Computed properties of YFe2S3 (P-3m1)

YFe2S3 was built from YSc2S3 (P-3m1) by replacing Sc by Fe.

Structure relaxed by PBEsol in our DFT code. Relaxed separately: the machine-learned potential PET-OMat-S and r2SCAN (our DFT code).

Computing times, on virtual CPUs of a shared AMD EPYC server
Method | k-points | One run
PBEsol (our DFT code) | 12×12×4 | 41 s on 1 CPU
r2SCAN (our DFT code) | 12×12×4 | 46 s on 1 CPU
TM (VASP) | 12×12×4 | not given
PET-OMat-S | n/a | 1 s on 1 CPU
One run is the wall time to compute the 6-atom cell from scratch, at fixed geometry with those k-points, plus any analysis of its bands, orbitals and charges, which differs between methods.

A machine-learned potential finds that this structure, once disturbed, distorts and gains at least 201 meV per atom. The formation energy's elemental references include the S8 molecule. Bulk YFe2S3 was computed with parallel spins. At its relaxed geometry under PBEsol, the lower of two antiparallel starts ends about 135 meV per magnetic atom lower, so the moment, gap and stability given are not the ground state's.

The crystal is trigonal (P-3m1). Its primitive cell in JSON:
{"lattice_angstrom": [[3.6855, 0.0, 0.0], [-1.8428, 3.1918, 0.0], [0.0, 0.0, 8.4394]], "species": ["S", "S", "S", "Fe", "Fe", "Y"], "fractional": [[0.0, 0.0, 0.5], [0.3333, 0.6667, 0.8063], [0.6667, 0.3333, 0.1937], [0.3333, 0.6667, 0.34], [0.6667, 0.3333, 0.66], [0.0, 0.0, 0.0]]}

At 0 K, PBEsol finds it unstable in this magnetic order.

Method | Formation energy (eV/atom) | Spin moment per atom (μB) | Volume per atom (Å³) | Bulk modulus (GPa)
PBEsol | −0.776 | 1.16 | 16.55 | 91
PET-OMat-S | −0.763 | n/a | 17.12 | n/a
r2SCAN | −1.045 | 1.17 | 18.54 | n/a

It has no band gap in PBEsol, and the states at the Fermi level are mainly Fe d. The hybrid HSE06 in our DFT code has no result, as its electronic state failed the program's own checks. The hybrid HSE06 in the program VASP has no result, as it failed a test of convergence.